Relaxed structures: NaMo6Se8

Hydrostatic pressure was applied to NaMo6Se8. The atoms and the lattice relaxed at each pressure.

NaMo6Se8 (R-3), relaxed in r2SCAN+rVV10 (VASP):
{"group": "R-3", "cell": {"a": 9.59, "c": 11.782}, "sites": [["Mo", "18f", 0.0152, 0.1671, 0.4049], ["Na", "3a", 0, 0, 0], ["Se", "6c", 0, 0, 0.2353], ["Se", "18f", 0.0041, 0.3716, 0.2496]]}

NaMo6Se8 (R-3), at 2 GPa, relaxed in PBEsol (VASP):
{"group": "R-3", "cell": {"a": 9.338, "c": 11.655}, "sites": [["Mo", "18f", 0.0175, 0.1726, 0.4019], ["Na", "3a", 0, 0, 0], ["Se", "6c", 0, 0, 0.2328], ["Se", "18f", 0.0018, 0.6315, 0.7528]]}

NaMo6Se8 (R-3), at 2 GPa, relaxed in r2SCAN+rVV10 (VASP):
{"group": "R-3", "cell": {"a": 9.451, "c": 11.713}, "sites": [["Mo", "18f", 0.0164, 0.1696, 0.4038], ["Na", "3a", 0, 0, 0], ["Se", "6c", 0, 0, 0.2338], ["Se", "18f", 0.0008, 0.6307, 0.7516]]}

NaMo6Se8 (R-3), at 4 GPa, relaxed in PBEsol (VASP):
{"group": "R-3", "cell": {"a": 9.231, "c": 11.603}, "sites": [["Mo", "18f", 0.0185, 0.1747, 0.401], ["Na", "3a", 0, 0, 0], ["Se", "6c", 0, 0, 0.2316], ["Se", "18f", 0.0055, 0.6329, 0.7537]]}

NaMo6Se8 (R-3), at 4 GPa, relaxed in r2SCAN+rVV10 (VASP):
{"group": "R-3", "cell": {"a": 9.337, "c": 11.658}, "sites": [["Mo", "18f", 0.0174, 0.1718, 0.4028], ["Na", "3a", 0, 0, 0], ["Se", "6c", 0, 0, 0.2326], ["Se", "18f", 0.0047, 0.6325, 0.7526]]}

NaMo6Se8 (R-3), at 8 GPa, relaxed in PBEsol (VASP):
{"group": "R-3", "cell": {"a": 9.061, "c": 11.525}, "sites": [["Mo", "18f", 0.0198, 0.1776, 0.3999], ["Na", "3a", 0, 0, 0], ["Se", "6c", 0, 0, 0.2301], ["Se", "18f", 0.0113, 0.6355, 0.7551]]}

NaMo6Se8 (R-3), at 8 GPa, relaxed in r2SCAN+rVV10 (VASP):
{"group": "R-3", "cell": {"a": 9.157, "c": 11.573}, "sites": [["Mo", "18f", 0.0187, 0.175, 0.4013], ["Na", "3a", 0, 0, 0], ["Se", "6c", 0, 0, 0.2308], ["Se", "18f", 0.0104, 0.6352, 0.7541]]}
